Relaxed structures: Cs2NaInF6

In Cs2NaInF6, every Na atom was replaced by Li, K or Rb. Each began in the structure of Cs2NaInF6, and the atoms and the lattice relaxed within its symmetry.

Cs2NaInF6 (Fm-3m), relaxed in PBE (ABINIT):
{"group": "Fm-3m", "cell": {"a": 9.089}, "sites": [["Cs", "8c", 0.25, 0.25, 0.25], ["F", "24e", 0, 0, 0.2334], ["In", "4a", 0, 0, 0], ["Na", "4b", 0, 0, 0.5]]}

Cs2NaInF6 (Fm-3m), relaxed in LDA (SIESTA):
{"group": "Fm-3m", "cell": {"a": 8.674}, "sites": [["Cs", "8c", 0.25, 0.25, 0.25], ["F", "24e", 0, 0, 0.2399], ["In", "4a", 0, 0, 0], ["Na", "4b", 0, 0, 0.5]]}

Cs2LiInF6 (Fm-3m), unstable to distortion according to a learned potential, relaxed in PBE (ABINIT):
{"group": "Fm-3m", "cell": {"a": 8.866}, "sites": [["Cs", "8c", 0.25, 0.25, 0.25], ["F", "24e", 0, 0, 0.2404], ["In", "4a", 0, 0, 0], ["Li", "4b", 0, 0, 0.5]]}

Cs2KInF6 (Fm-3m), relaxed in PBE (ABINIT):
{"group": "Fm-3m", "cell": {"a": 9.453}, "sites": [["Cs", "8c", 0.25, 0.25, 0.25], ["F", "24e", 0, 0, 0.2234], ["In", "4a", 0, 0, 0], ["K", "4b", 0, 0, 0.5]]}

Cs2RbInF6 (Fm-3m), unstable to distortion according to a learned potential, relaxed in PBE (ABINIT):
{"group": "Fm-3m", "cell": {"a": 9.656}, "sites": [["Cs", "8c", 0.25, 0.25, 0.25], ["F", "24e", 0, 0, 0.2185], ["In", "4a", 0, 0, 0], ["Rb", "4b", 0, 0, 0.5]]}

Cs2RbInF6 (Fm-3m), unstable to distortion according to a learned potential, relaxed in LDA (SIESTA):
{"group": "Fm-3m", "cell": {"a": 9.232}, "sites": [["Cs", "8c", 0.25, 0.25, 0.25], ["F", "24e", 0, 0, 0.2238], ["In", "4a", 0, 0, 0], ["Rb", "4b", 0, 0, 0.5]]}
